Relaxed structures: Cd5In3

The amount of Mg in Cd5In3 was varied, by putting it in place of one Cd atom (site 4 of 5) in cells of 32 and 8 atoms. In each cell the atoms and the lattice relaxed.

Mg substituting for Cd (site 4 of 5) in Cd5In3 (P3m1), 20% Mg, relaxed in PBEsol (Quantum ESPRESSO):
8
Lattice="3.2081 0 0 -1.604 2.7783 0 0 0 20.4477" pbc="T T T"
In 0 1.852 1.28
Cd 1.604 0.926 3.924
In 0 1.852 6.578
Cd 1.604 0.926 9.188
Cd 0 1.852 11.592
Mg 1.604 0.926 13.959
Cd 0 1.852 16.339
In 1.604 0.926 18.933
